Relaxed structures from a DFT study of interstitial Si in HfO2 (Pca21)

They can include metastable forms and reference structures, such as a clean host or a free molecule. Learned potentials proposed many of the starting structures, and made any amorphous part.

A periodic cell (Hf64O128Si, charge +1, atomic moments summing to 0.8 μB), relaxed in r2SCAN:
193
Lattice="0 10.0601 10.1175 0 10.0601 -10.1175 -10.4923 10.0601 0" pbc="T T T"
O -1.214 10.252 -8.851
O -9.086 19.925 -8.853
O -3.844 14.902 -8.848
O -6.475 15.274 -8.844
O -1.929 12.921 -8.257
O -7.169 17.937 -8.287
Hf -0.173 8.884 -7.578
Hf -2.8 11.219 -7.572
Hf -5.415 13.918 -7.596
Hf -8.063 16.263 -7.581
O -1.421 10.229 -6.323
O -4.042 14.886 -6.321
O -6.65 15.297 -6.33
O -9.29 19.924 -6.323
O -0.71 7.864 -5.756
O -3.34 12.213 -5.761
O -5.952 12.911 -5.782
O -0.711 12.91 -5.772
O -3.338 17.247 -5.78
O -8.593 17.265 -5.773
O -5.958 17.944 -5.761
O -8.582 22.277 -5.769
Hf -2.464 8.878 -5.052
Hf -5.069 11.229 -5.06
Hf -7.66 13.918 -5.13
Hf -2.459 13.912 -5.06
Hf -7.7 18.959 -5.065
Hf -5.073 16.248 -5.036
Hf -10.29 16.28 -5.019
Hf -10.335 21.29 -5.049
O -1.405 5.306 -3.835
O -3.848 9.876 -3.793
O -6.458 10.188 -3.819
O -1.221 10.244 -3.796
O -3.823 14.898 -3.795
O -8.905 14.96 -3.782
O -6.41 15.208 -3.778
O -1.23 15.257 -3.8
O -9.094 19.913 -3.795
O -3.866 19.911 -3.796
O -6.483 20.309 -3.796
O -9.105 24.938 -3.774
O -7.333 12.81 -3.273
O -1.937 17.937 -3.26
O -7.149 17.965 -3.259
O -1.962 7.92 -3.221
O -4.608 12.224 -3.231
O -1.943 12.907 -3.246
O -9.798 17.244 -3.226
O -4.553 17.256 -3.233
O -9.81 22.281 -3.244
O -7.197 22.975 -3.236
Si -1.035 4.141 -2.634
Hf -8.009 10.915 -2.608
Hf -2.964 6.301 -2.543
Hf -5.426 8.874 -2.502
Hf -0.186 8.89 -2.524
Hf -2.814 11.237 -2.52
Hf -5.447 13.912 -2.469
Hf -0.187 13.909 -2.522
Hf -2.801 16.241 -2.532
Hf -5.415 18.956 -2.523
Hf -8.068 21.289 -2.527
Hf -7.976 16.358 -2.448
Hf -9.21 13.498 -2.296
O -1.63 5.108 -1.373
O -4.051 9.871 -1.259
O -1.433 10.237 -1.268
O -4.02 14.886 -1.269
O -1.421 15.277 -1.265
O -4.026 19.945 -1.276
O -9.31 19.954 -1.271
O -6.66 20.337 -1.273
O -6.648 10.216 -1.245
O -6.551 15.427 -1.205
O -9.311 24.944 -1.245
O -9.198 15.083 -1.056
O -8.573 12.249 -0.756
O -3.382 7.228 -0.733
O -5.973 7.869 -0.717
O -0.742 7.856 -0.73
O -3.337 12.223 -0.708
O -5.939 12.941 -0.674
O -0.725 12.911 -0.717
O -3.32 17.269 -0.724
O -8.58 17.384 -0.709
O -0.712 17.948 -0.712
O -5.926 18.008 -0.691
O -8.589 22.289 -0.709
O -3.341 22.284 -0.721
O -5.97 22.979 -0.691
O -8.581 27.297 -0.682
O -0.699 2.849 -0.647
Hf -5.12 6.188 0.02
Hf -7.708 8.85 0.039
Hf -2.468 8.893 0.002
Hf -10.339 11.227 0.005
Hf -5.078 11.232 0.02
Hf -2.458 13.917 0.006
Hf -5.035 16.299 0.01
Hf -2.446 18.948 0.007
Hf -7.679 19.006 0.022
Hf -10.334 21.301 0.003
Hf -5.085 21.302 0
Hf -7.725 23.971 0.014
Hf -10.334 26.315 0.004
Hf -2.48 3.795 0.065
Hf -7.601 14.008 0.089
Hf -10.293 16.354 0.114
O -1.208 5.214 1.218
O -3.84 9.865 1.267
O -6.459 10.236 1.273
O -1.227 10.247 1.258
O -3.823 14.914 1.265
O -6.42 15.301 1.31
O -1.209 15.27 1.267
O -9.091 19.946 1.259
O -3.836 19.937 1.26
O -6.456 20.339 1.273
O -9.095 24.956 1.288
O -9.058 14.915 1.368
O -4.546 7.2 1.819
O -1.91 7.867 1.792
O -9.785 12.226 1.811
O -4.538 12.224 1.816
O -7.143 12.902 1.847
O -1.93 12.918 1.831
O -4.524 17.281 1.826
O -7.17 17.964 1.828
O -1.914 17.953 1.814
O -9.806 22.291 1.818
O -4.532 22.302 1.804
O -7.177 22.99 1.842
O -9.795 27.322 1.821
O -9.766 17.288 1.853
Hf -0.157 3.857 2.537
Hf -2.808 6.201 2.536
Hf -5.421 8.876 2.55
Hf -0.195 8.906 2.54
Hf -8.054 11.228 2.538
Hf -2.808 11.226 2.529
Hf -5.422 13.891 2.547
Hf -2.788 16.279 2.53
Hf -5.421 18.956 2.521
Hf -8.055 21.301 2.537
Hf -0.186 13.91 2.55
Hf -8.02 16.27 2.582
O -1.417 5.215 3.776
O -4.046 9.867 3.798
O -6.667 10.247 3.795
O -1.429 10.23 3.778
O -9.298 14.891 3.838
O -4.043 14.897 3.774
O -6.665 15.258 3.814
O -1.418 15.268 3.783
O -9.279 19.919 3.768
O -4.042 19.919 3.794
O -6.659 20.312 3.793
O -9.285 24.951 3.826
O -0.713 7.885 4.345
O -3.357 12.221 4.34
O -5.965 17.919 4.307
O -8.614 22.297 4.33
O -5.955 12.921 4.366
O -0.757 12.903 4.377
O -8.588 17.224 4.372
O -3.339 17.242 4.36
Hf -2.542 13.943 4.971
Hf -5.118 16.232 5.038
Hf -7.687 18.892 5.013
Hf -10.347 21.258 5.026
Hf -2.473 8.874 5.057
Hf -5.104 11.225 5.073
Hf -7.73 13.904 5.082
Hf -10.35 16.248 5.085
O -1.283 10.256 6.303
O -3.927 14.896 6.301
O -6.503 15.288 6.33
O -9.122 19.715 6.261
O -4.618 17.279 6.826
O -4.585 12.2 6.893
O -2.099 13.038 6.923
O -9.843 17.199 6.925
O -7.195 17.951 6.895
O -9.799 21.929 6.867
Hf -0.211 8.859 7.576
Hf -2.837 11.196 7.594
Hf -5.46 13.911 7.597
Hf -8.072 16.255 7.603
O -1.419 10.242 8.844
O -9.266 19.881 8.839
O -4.143 14.929 8.853
O -6.715 15.262 8.862

A periodic cell (Hf64O128Si, charge +3, atomic moments summing to 0.7 μB), relaxed in r2SCAN:
193
Lattice="0 10.0601 10.1175 0 10.0601 -10.1175 -10.4923 10.0601 0" pbc="T T T"
O -3.821 14.9 -8.854
O -1.013 10.121 -8.804
O -6.434 15.3 -8.842
O -1.901 12.861 -8.345
O -7.099 17.983 -8.293
Hf -5.411 13.903 -7.582
Hf -8.007 16.261 -7.573
Hf -2.797 11.239 -7.535
Hf -0.236 8.764 -7.426
O -9.332 20.017 -6.424
O -1.482 10.184 -6.273
O -4.054 14.906 -6.322
O -6.674 15.281 -6.317
O -8.656 17.322 -5.865
O -3.352 12.216 -5.774
O -5.95 12.91 -5.772
O -0.735 12.886 -5.785
O -3.338 17.259 -5.786
O -5.957 17.939 -5.825
O -0.757 7.823 -5.712
O -8.649 22.223 -5.362
Hf -5.092 11.215 -5.051
Hf -7.684 13.892 -5.053
Hf -5.085 16.272 -5.063
Hf -7.697 18.946 -5.106
Hf -2.527 8.834 -5.013
Hf -2.464 13.904 -5.049
Hf -10.311 16.207 -5.018
Hf -10.428 21.262 -4.983
O -1.206 5.192 -3.784
O -3.872 9.84 -3.783
O -1.264 10.188 -3.768
O -9.062 14.887 -3.789
O -3.857 14.861 -3.785
O -6.44 15.247 -3.801
O -1.246 15.253 -3.787
O -9.127 19.859 -3.836
O -3.848 19.903 -3.784
O -6.482 20.288 -3.842
O -9.116 24.909 -3.793
O -6.474 10.234 -3.745
O -4.515 12.202 -3.253
O -1.892 12.868 -3.299
O -4.541 17.242 -3.255
O -7.157 17.916 -3.323
O -1.933 17.916 -3.255
O -1.921 7.856 -3.219
O -7.143 12.887 -3.248
O -9.773 17.22 -3.234
O -7.153 22.967 -3.227
O -9.876 22.18 -3.099
Hf -8.099 11.19 -2.66
Hf -2.75 11.188 -2.584
Hf -5.38 13.89 -2.587
Hf -8.051 21.277 -2.558
Hf -0.186 3.84 -2.524
Hf -2.794 6.18 -2.509
Hf -5.426 8.841 -2.507
Hf -0.15 8.862 -2.528
Hf -0.166 13.877 -2.512
Hf -2.812 16.245 -2.533
Hf -8.02 16.277 -2.544
Hf -5.423 18.941 -2.535
O -1.403 5.197 -1.259
O -3.988 9.854 -1.256
O -9.276 14.878 -1.262
O -4.053 14.859 -1.251
O -6.613 15.189 -1.293
O -1.395 15.286 -1.271
O -9.254 19.88 -1.271
O -6.655 20.283 -1.292
O -9.265 24.927 -1.268
O -6.946 10.246 -1.186
O -1.385 10.239 -1.249
O -4.055 19.903 -1.25
O -1.479 20.301 -1.203
O -3.159 12.338 -0.842
O -5.958 17.891 -0.763
O -8.603 27.273 -0.827
O -0.647 2.844 -0.713
O -3.32 7.195 -0.718
O -5.976 7.882 -0.723
O -0.66 7.862 -0.721
O -8.458 12.244 -0.71
O -0.642 12.954 -0.665
O -8.533 17.202 -0.712
O -3.324 17.231 -0.713
O -0.731 17.907 -0.745
O -8.522 22.259 -0.713
O -3.324 22.296 -0.731
O -5.931 22.976 -0.691
O -6.005 12.532 -0.64
Hf -2.446 3.839 0.008
Hf -5.049 6.175 0.001
Hf -2.358 8.823 0.02
Hf -2.365 13.989 0.027
Hf -7.754 14.108 -0.024
Hf -10.319 16.255 0.018
Hf -5.039 16.265 0.009
Hf -7.675 18.932 -0.004
Hf -2.432 18.909 0.029
Hf -10.27 21.287 -0.008
Hf -5.052 21.284 0.012
Hf -7.687 23.956 0.007
Hf -10.308 26.308 -0.038
Hf -7.73 8.653 0.057
Hf -10.354 11.232 0.064
Hf -4.535 11.289 0.104
Si -7.215 11.383 0.166
O -6.107 10.284 1.02
O -8.466 10.426 0.982
O -1.201 5.198 1.268
O -3.59 9.916 1.338
O -1.084 10.239 1.304
O -9.063 14.905 1.285
O -3.805 14.905 1.271
O -6.461 15.177 1.252
O -1.157 15.309 1.284
O -9.011 19.93 1.262
O -3.75 19.944 1.286
O -6.405 20.274 1.263
O -9.056 25.032 1.274
O -7.139 12.614 1.429
O -9.631 27.561 1.61
O -4.499 7.246 1.776
O -1.852 7.843 1.8
O -1.853 12.927 1.798
O -4.529 17.249 1.802
O -9.75 17.254 1.795
O -7.131 17.906 1.805
O -1.91 17.891 1.849
O -9.732 22.308 1.805
O -4.53 22.284 1.826
O -7.15 22.986 1.822
O -9.801 12.261 1.919
O -4.373 12.297 1.87
Hf -2.793 6.2 2.536
Hf -5.351 8.918 2.52
Hf -0.118 8.862 2.542
Hf -0.133 13.902 2.536
Hf -5.402 18.928 2.543
Hf -8.017 21.287 2.536
Hf -0.201 3.87 2.568
Hf -5.399 13.916 2.559
Hf -2.795 16.226 2.558
Hf -8.037 16.278 2.577
Hf -2.642 11.275 2.653
Hf -8.085 11.558 2.934
O -6.669 10.211 3.699
O -1.446 5.196 3.802
O -4.018 9.875 3.807
O -1.373 10.204 3.847
O -4.047 14.84 3.799
O -9.317 14.925 3.816
O -1.405 15.25 3.811
O -6.596 15.309 3.79
O -9.262 19.925 3.788
O -4.063 19.914 3.813
O -6.656 20.296 3.811
O -9.267 24.971 3.795
O -6.059 12.772 4.182
O -0.709 7.859 4.339
O -0.723 12.864 4.303
O -8.577 17.249 4.348
O -3.351 17.219 4.339
O -5.948 17.938 4.344
O -3.322 12.216 4.408
O -8.577 22.274 4.366
Hf -7.709 13.944 5.044
Hf -2.448 8.849 5.089
Hf -5.063 11.198 5.07
Hf -2.443 13.904 5.096
Hf -5.082 16.245 5.068
Hf -10.358 16.255 5.096
Hf -7.682 18.913 5.057
Hf -10.326 21.259 5.057
O -3.834 14.904 6.323
O -6.462 15.247 6.308
O -9.101 19.883 6.292
O -1.216 10.239 6.36
O -4.549 12.217 6.855
O -1.912 12.903 6.892
O -9.789 17.239 6.865
O -4.545 17.271 6.877
O -7.15 17.919 6.865
O -9.786 22.29 6.86
Hf -8.043 16.201 7.543
Hf -0.195 8.86 7.611
Hf -2.803 11.206 7.607
Hf -5.428 13.882 7.611
O -9.428 19.983 8.847
O -4.029 14.891 8.857
O -6.654 15.272 8.852

A periodic cell (Hf32O64Si, charge +2), relaxed in r2SCAN:
97
Lattice="10.4923 0 0 5.2462 -10.0601 0 5.2462 0 -10.1175" pbc="T T T"
Hf 13.292 -6.231 -10.074
Hf 15.927 -3.889 -10.088
Hf 8.033 -1.19 -10.083
Hf 13.274 -1.224 -10.094
O 9.238 -4.856 -8.872
O 14.506 -9.908 -8.826
O 17.161 -5.278 -8.817
O 11.945 -5.146 -8.833
O 14.534 -4.842 -8.82
O 11.841 -0.259 -8.838
O 6.642 -0.141 -8.845
O 19.857 -9.669 -8.718
O 11.112 -7.675 -8.436
O 16.364 -7.883 -8.321
O 13.757 -7.234 -8.262
O 5.956 -2.877 -8.265
O 11.178 -2.903 -8.256
O 8.543 -2.199 -8.268
O 13.84 -2.084 -8.265
O 8.681 -7.4 -8.043
Hf 10.406 -5.89 -7.583
Hf 10.259 -1.228 -7.557
Hf 12.904 -8.946 -7.466
Hf 17.84 -8.95 -7.517
Hf 15.511 -6.197 -7.536
Hf 7.659 -3.877 -7.541
Hf 12.999 -3.789 -7.546
Hf 5.162 -1.172 -7.504
Si 9.986 -8.512 -7.424
O 14.326 -9.897 -6.27
O 8.96 -9.813 -6.323
O 6.447 -5.263 -6.309
O 11.748 -5.182 -6.27
O 9.106 -4.869 -6.31
O 14.328 -4.842 -6.291
O 11.613 -0.218 -6.273
O 6.621 -0.488 -6.168
O 9.884 -7.322 -5.978
O 12.472 -7.946 -5.699
O 17.578 -7.905 -5.721
O 15.025 -7.215 -5.744
O 7.211 -2.991 -5.682
O 12.422 -2.851 -5.742
O 4.554 -2.169 -5.745
O 9.795 -2.224 -5.743
Hf 8.031 -6.237 -5.059
Hf 10.81 -9.036 -5.026
Hf 15.846 -8.907 -4.96
Hf 13.312 -6.226 -4.999
Hf 5.427 -3.881 -5.02
Hf 10.692 -3.856 -4.972
Hf 8.096 -1.272 -4.972
Hf 13.287 -1.197 -5.002
O 9.331 -9.93 -3.791
O 6.677 -5.289 -3.784
O 11.924 -5.241 -3.753
O 9.295 -4.899 -3.788
O 14.545 -4.88 -3.766
O 11.927 -0.208 -3.776
O 14.543 -9.938 -3.71
O 6.711 -0.236 -3.709
O 8.626 -7.269 -3.337
O 5.951 -7.944 -3.162
O 11.241 -7.913 -3.228
O 13.849 -7.245 -3.223
O 5.966 -2.913 -3.204
O 11.222 -2.888 -3.201
O 3.346 -2.206 -3.225
O 8.614 -2.25 -3.162
Hf 7.746 -8.919 -2.551
Hf 12.954 -8.906 -2.461
Hf 5.085 -6.231 -2.501
Hf 10.333 -6.249 -2.514
Hf 7.714 -3.93 -2.51
Hf 12.972 -3.88 -2.495
Hf 5.099 -1.217 -2.498
Hf 10.336 -1.232 -2.466
O 9.084 -9.899 -1.252
O 1.254 -0.239 -1.269
O 14.351 -9.903 -1.183
O 11.731 -5.274 -1.233
O 6.464 -5.241 -1.234
O 3.846 -4.865 -1.248
O 9.099 -4.871 -1.238
O 6.46 -0.214 -1.228
O 7.172 -7.897 -0.745
O 4.493 -7.227 -0.713
O 9.762 -7.24 -0.727
O 1.923 -2.896 -0.682
O 7.169 -2.868 -0.694
O 4.538 -2.182 -0.684
O 12.396 -7.924 -0.646
O 9.801 -2.185 -0.638
Hf 5.466 -8.9 -0.135
Hf 10.606 -8.942 -0.012
Hf 13.259 -6.205 -0.024
Hf 5.429 -3.85 -0.005

A periodic cell (Hf32O64Si, charge +2), relaxed in r2SCAN:
97
Lattice="10.4923 0 0 5.2462 -10.0601 0 5.2462 0 -10.1175" pbc="T T T"
Hf 13.308 -6.216 -10.105
O 17.185 -5.273 -8.857
O 9.261 -4.892 -8.892
O 14.551 -4.829 -8.853
O 11.88 -0.238 -8.853
O 6.669 -0.123 -8.879
O 14.538 -9.892 -8.848
O 19.905 -9.689 -8.789
O 11.955 -5.148 -8.841
O 11.156 -7.669 -8.532
O 16.41 -7.861 -8.334
O 13.795 -7.222 -8.301
O 5.965 -2.89 -8.304
O 11.188 -2.893 -8.284
O 8.56 -2.195 -8.31
O 13.857 -2.088 -8.311
O 8.762 -7.432 -7.965
Si 10.039 -8.56 -7.606
Hf 15.535 -6.179 -7.571
Hf 10.413 -5.9 -7.553
Hf 7.684 -3.875 -7.579
Hf 13.009 -3.787 -7.577
Hf 10.275 -1.223 -7.578
Hf 12.964 -8.932 -7.524
Hf 17.854 -8.946 -7.482
Hf 5.167 -1.234 -7.523
O 8.949 -9.882 -6.364
O 14.318 -9.885 -6.301
O 6.48 -5.256 -6.34
O 11.771 -5.149 -6.297
O 9.128 -4.804 -6.345
O 14.349 -4.833 -6.324
O 11.589 -0.193 -6.288
O 6.59 -0.42 -6.229
O 12.468 -7.908 -5.777
O 15.038 -7.2 -5.777
O 9.889 -7.135 -5.752
O 12.423 -2.827 -5.782
O 4.56 -2.187 -5.777
O 9.793 -2.191 -5.761
O 7.105 -7.903 -5.7
O 7.201 -2.951 -5.746
Hf 10.758 -8.94 -5.099
Hf 8.081 -6.223 -5.072
Hf 15.843 -8.883 -4.972
Hf 13.314 -6.206 -5.036
Hf 5.449 -3.885 -5.046
Hf 10.693 -3.831 -5.004
Hf 8.066 -1.238 -5.013
Hf 13.286 -1.19 -5.023
O 9.325 -9.889 -3.831
O 14.527 -9.916 -3.752
O 6.677 -5.265 -3.8
O 11.93 -5.217 -3.787
O 9.293 -4.853 -3.804
O 14.547 -4.855 -3.796
O 6.691 -0.198 -3.762
O 11.919 -0.198 -3.808
O 11.249 -7.889 -3.251
O 8.609 -7.219 -3.293
O 13.86 -7.226 -3.266
O 5.944 -7.945 -3.162
O 5.98 -2.882 -3.244
O 11.236 -2.865 -3.235
O 3.36 -2.175 -3.245
O 8.611 -2.22 -3.199
Hf 7.766 -8.911 -2.588
Hf 10.339 -6.229 -2.551
Hf 12.953 -8.89 -2.511
Hf 5.101 -6.206 -2.533
Hf 7.718 -3.905 -2.535
Hf 12.982 -3.857 -2.533
Hf 5.117 -1.178 -2.542
Hf 10.336 -1.21 -2.516
O 9.114 -9.875 -1.282
O 11.747 -5.251 -1.275
O 6.473 -5.225 -1.251
O 9.11 -4.85 -1.264
O 3.859 -4.839 -1.283
O 1.285 -0.243 -1.315
O 6.485 -0.197 -1.257
O 14.369 -9.887 -1.234
O 7.208 -7.889 -0.787
O 4.504 -7.208 -0.75
O 12.424 -7.906 -0.678
O 9.798 -7.208 -0.735
O 1.94 -2.886 -0.706
O 7.181 -2.855 -0.714
O 4.562 -2.167 -0.717
O 9.814 -2.171 -0.683
Hf 5.506 -8.885 -0.225
Hf 13.267 -6.17 -0.088
Hf 10.642 -8.912 -0.03
Hf 10.686 -3.878 -0.017
Hf 5.441 -3.841 -0.018
Hf 2.817 -1.179 -0.006
Hf 8.043 -1.206 -0.013

A periodic cell (Hf32O64Si, charge +2), relaxed in r2SCAN:
97
Lattice="10.4923 0 0 5.2462 -10.0601 0 5.2462 0 -10.1175" pbc="T T T"
Hf 15.916 -8.88 -10.07
Hf 15.892 -3.889 -10.095
Hf 10.646 -3.843 -10.102
Hf 8.027 -1.163 -10.113
Hf 13.266 -1.217 -10.062
Si 10.695 -9.049 -9.086
O 11.851 -5.296 -8.861
O 17.132 -5.23 -8.852
O 14.506 -4.871 -8.857
O 9.234 -4.818 -8.865
O 14.562 -9.884 -8.787
O 11.96 -0.182 -8.822
O 6.684 -0.141 -8.754
O 19.848 -9.951 -8.63
O 16.458 -7.89 -8.271
O 8.625 -7.252 -8.347
O 13.792 -7.235 -8.309
O 5.95 -2.891 -8.297
O 11.205 -2.892 -8.3
O 8.554 -2.157 -8.292
O 13.832 -2.23 -8.278
O 11.179 -8.014 -7.882
Hf 10.272 -6.156 -7.571
Hf 15.563 -6.208 -7.578
Hf 7.704 -3.861 -7.604
Hf 12.941 -3.921 -7.588
Hf 10.339 -1.217 -7.561
Hf 18.177 -8.885 -7.51
Hf 13.092 -8.902 -7.433
Hf 5.075 -1.335 -7.406
O 11.726 -5.274 -6.322
O 6.481 -5.236 -6.341
O 14.343 -4.867 -6.331
O 9.103 -4.848 -6.348
O 6.48 -0.233 -6.27
O 11.686 -0.198 -6.311
O 9.054 -9.896 -6.222
O 14.373 -9.908 -6.217
O 9.777 -7.19 -5.766
O 15.032 -7.223 -5.774
O 7.14 -2.852 -5.799
O 12.408 -2.884 -5.792
O 9.776 -2.212 -5.773
O 7.157 -7.885 -5.741
O 4.516 -2.214 -5.688
O 12.489 -7.962 -5.618
Hf 10.662 -8.896 -5.075
Hf 8.061 -6.202 -5.06
Hf 5.448 -3.89 -5.081
Hf 10.677 -3.896 -5.088
Hf 15.932 -8.903 -5.023
Hf 13.291 -6.219 -5.029
Hf 8.042 -1.216 -5.022
Hf 13.252 -1.197 -5.01
O 9.37 -9.9 -3.754
O 6.647 -5.207 -3.818
O 11.894 -5.242 -3.783
O 9.274 -4.82 -3.803
O 14.464 -4.762 -3.846
O 6.673 -0.229 -3.771
O 11.987 -0.088 -3.827
O 14.626 -9.853 -3.663
O 8.618 -7.183 -3.297
O 11.21 -2.87 -3.319
O 11.167 -7.885 -3.249
O 5.98 -7.81 -3.155
O 13.885 -7.206 -3.166
O 5.934 -2.9 -3.237
O 8.563 -2.194 -3.248
O 3.299 -2.132 -3.18
Hf 7.91 -8.902 -2.577
Hf 5.048 -5.933 -2.588
Hf 12.802 -8.886 -2.548
Hf 10.323 -6.178 -2.529
Hf 7.702 -3.869 -2.517
Hf 12.915 -3.825 -2.522
Hf 10.307 -1.338 -2.498
Hf 5.099 -1.218 -2.486
Hf 5.234 -8.617 -1.37
O 1.241 -0.241 -1.372
O 11.7 -5.199 -1.261
O 6.457 -5.148 -1.282
O 9.073 -4.857 -1.27
O 3.829 -4.715 -1.299
O 9.088 -9.865 -1.212
O 14.193 -9.926 -1.247
O 6.411 -0.167 -1.238
O 7.193 -7.835 -0.88
O 4.538 -6.923 -0.757
O 12.407 -7.867 -0.723
O 9.793 -7.211 -0.72
O 1.871 -2.835 -0.713
O 7.142 -2.826 -0.722
O 9.76 -2.208 -0.718
O 4.525 -2.148 -0.663
Hf 8.027 -6.24 -0.021
Hf 13.256 -6.171 -0.008

A periodic cell (Hf32O64Si, charge +4), relaxed in r2SCAN:
97
Lattice="10.4923 0 0 5.2462 -10.0601 0 5.2462 0 -10.1175" pbc="T T T"
Hf 15.851 -8.909 -10.055
Hf 13.363 -6.132 -10.089
Hf 18.423 -5.925 -10.113
Hf 10.681 -3.904 -10.115
Hf 15.888 -3.792 -10.105
Hf 8.126 -1.27 -10.096
Hf 13.201 -1.315 -10.099
Hf 11.225 -8.888 -10.034
Si 19.153 -8.518 -10.034
O 19.899 -9.686 -8.996
O 9.277 -4.932 -8.852
O 12.078 -0.033 -8.89
O 14.635 -9.941 -8.79
O 11.939 -5.186 -8.84
O 17.134 -5.152 -8.815
O 14.544 -4.803 -8.833
O 6.839 -0.171 -8.789
O 8.484 -7.443 -8.651
O 11.273 -2.796 -8.393
O 11.331 -7.844 -8.265
O 13.856 -7.217 -8.332
O 5.976 -2.796 -8.321
O 8.634 -2.247 -8.306
O 13.841 -2.121 -8.323
O 16.42 -7.863 -8.24
Hf 10.388 -6.19 -7.57
Hf 12.971 -3.84 -7.566
Hf 5.09 -1.165 -7.568
Hf 15.537 -6.203 -7.539
Hf 7.682 -3.829 -7.513
Hf 10.326 -1.246 -7.514
Hf 13.046 -8.854 -7.436
Hf 18.086 -8.85 -7.362
O 9.041 -9.929 -6.357
O 6.444 -5.231 -6.301
O 11.69 -5.242 -6.326
O 9.089 -4.873 -6.334
O 14.296 -4.861 -6.298
O 6.424 -0.175 -6.319
O 11.656 -0.18 -6.305
O 14.311 -9.928 -6.23
O 9.653 -7.309 -5.974
O 14.962 -7.258 -5.78
O 7.138 -2.878 -5.758
O 12.365 -2.862 -5.806
O 4.527 -2.203 -5.83
O 9.752 -2.226 -5.771
O 7.073 -7.876 -5.674
O 12.368 -7.898 -5.698
Hf 10.607 -8.905 -5.088
Hf 13.272 -1.221 -5.056
Hf 15.845 -8.91 -4.972
Hf 8.031 -6.182 -5.041
Hf 13.279 -6.209 -5.012
Hf 5.379 -3.871 -5.046
Hf 10.649 -3.889 -5.047
Hf 8.018 -1.231 -5.01
O 9.263 -9.897 -3.811
O 6.618 -5.272 -3.781
O 11.886 -5.22 -3.784
O 9.249 -4.856 -3.804
O 14.522 -4.877 -3.783
O 6.598 -0.236 -3.828
O 11.886 -0.225 -3.802
O 14.484 -9.902 -3.702
O 11.178 -7.891 -3.264
O 8.613 -7.231 -3.308
O 5.95 -2.882 -3.26
O 3.333 -2.204 -3.281
O 5.951 -7.943 -3.18
O 13.828 -7.232 -3.208
O 11.2 -2.864 -3.244
O 8.578 -2.195 -3.213
Hf 12.855 -8.935 -2.667
Hf 7.758 -8.934 -2.599
Hf 5.101 -6.232 -2.555
Hf 7.675 -3.893 -2.555
Hf 12.951 -3.862 -2.55
Hf 10.306 -6.207 -2.524
Hf 5.071 -1.194 -2.525
Hf 10.346 -1.221 -2.521
O 11.695 -5.203 -1.259
O 3.868 -4.893 -1.28
O 9.096 -4.809 -1.266
O 1.275 -0.246 -1.264
O 6.395 -0.156 -1.275
O 9.071 -9.894 -1.238
O 6.448 -5.291 -1.243
O 14.115 -9.74 -1.143
O 7.345 -7.83 -0.8
O 7.144 -2.925 -0.761
O 9.886 -7.174 -0.703
O 1.938 -2.908 -0.71
O 4.556 -2.229 -0.746
O 9.774 -2.095 -0.704
O 12.525 -7.89 -0.645
O 4.552 -7.449 -0.585

A periodic cell (Hf32O64Si, charge +4), relaxed in r2SCAN:
97
Lattice="10.4923 0 0 5.2462 -10.0601 0 5.2462 0 -10.1175" pbc="T T T"
Hf 13.266 -6.158 -10.108
Hf 18.509 -6.18 -10.081
Hf 10.616 -3.846 -10.105
Hf 8.01 -1.191 -10.103
Hf 13.258 -1.194 -10.079
Hf 10.591 -8.872 -10.033
O 14.504 -9.865 -8.866
O 14.482 -4.819 -8.866
O 6.631 -0.186 -8.857
O 11.841 -0.202 -8.885
O 19.722 -9.868 -8.765
O 11.852 -5.24 -8.845
O 17.115 -5.19 -8.85
O 9.253 -4.838 -8.847
O 13.844 -7.196 -8.36
O 16.417 -7.859 -8.316
O 8.565 -7.19 -8.256
O 11.182 -2.854 -8.312
O 5.942 -2.832 -8.312
O 8.567 -2.162 -8.321
O 13.811 -2.158 -8.268
O 11.183 -7.908 -8.227
Hf 12.996 -8.901 -7.658
Hf 18.097 -8.899 -7.724
Hf 10.335 -6.184 -7.623
Hf 15.536 -6.169 -7.588
Hf 12.907 -3.861 -7.613
Hf 7.688 -3.828 -7.616
Hf 5.093 -1.196 -7.592
Hf 10.314 -1.163 -7.585
O 14.32 -9.859 -6.304
O 11.686 -5.257 -6.306
O 6.431 -5.167 -6.325
O 9.105 -4.836 -6.344
O 14.328 -4.774 -6.325
O 6.524 -0.225 -6.337
O 11.662 -0.119 -6.328
O 8.911 -9.654 -6.187
O 12.562 -7.821 -5.836
O 15.106 -7.145 -5.762
O 7.169 -2.885 -5.759
O 12.385 -2.882 -5.808
O 9.799 -2.177 -5.786
O 4.518 -2.041 -5.758
O 7.25 -7.853 -5.686
O 9.77 -7.358 -5.616
Hf 7.916 -5.866 -5.058
Hf 10.673 -3.864 -5.055
Hf 11.167 -8.878 -5.014
Hf 15.819 -8.879 -4.995
Si 8.639 -8.433 -4.961
Hf 13.344 -6.106 -5.031
Hf 5.37 -3.756 -5.044
Hf 13.186 -1.262 -5.042
Hf 8.103 -1.234 -5.046
O 9.285 -9.625 -3.899
O 11.915 -5.168 -3.788
O 6.617 -5.115 -3.76
O 9.256 -4.878 -3.797
O 14.523 -4.779 -3.778
O 11.965 -0.087 -3.794
O 14.557 -9.887 -3.745
O 6.755 -0.161 -3.75
O 8.445 -7.374 -3.571
O 13.826 -7.179 -3.256
O 11.228 -2.799 -3.299
O 3.322 -2.088 -3.267
O 5.896 -7.857 -3.182
O 11.288 -7.835 -3.227
O 5.944 -2.777 -3.245
O 8.599 -2.194 -3.243
Hf 5.032 -6.178 -2.482
Hf 10.367 -6.166 -2.522
Hf 7.667 -3.795 -2.455
Hf 12.948 -3.812 -2.513
Hf 10.31 -1.191 -2.483
Hf 5.061 -1.147 -2.493
Hf 13.007 -8.839 -2.405
Hf 7.563 -8.86 -2.323
O 9.022 -9.899 -1.285
O 11.675 -5.214 -1.276
O 9.074 -4.843 -1.282
O 6.41 -0.149 -1.266
O 14.299 -9.881 -1.183
O 6.435 -5.201 -1.246
O 3.792 -4.83 -1.247
O 1.146 -0.16 -1.23
O 9.665 -7.263 -0.893
O 4.514 -2.173 -0.76
O 4.48 -7.204 -0.696
O 1.872 -2.843 -0.735
O 7.128 -2.848 -0.694
O 9.745 -2.183 -0.715
O 7.077 -7.856 -0.63
O 12.366 -7.872 -0.649
Hf 10.601 -8.871 -0.024
Hf 10.632 -3.855 -0.003
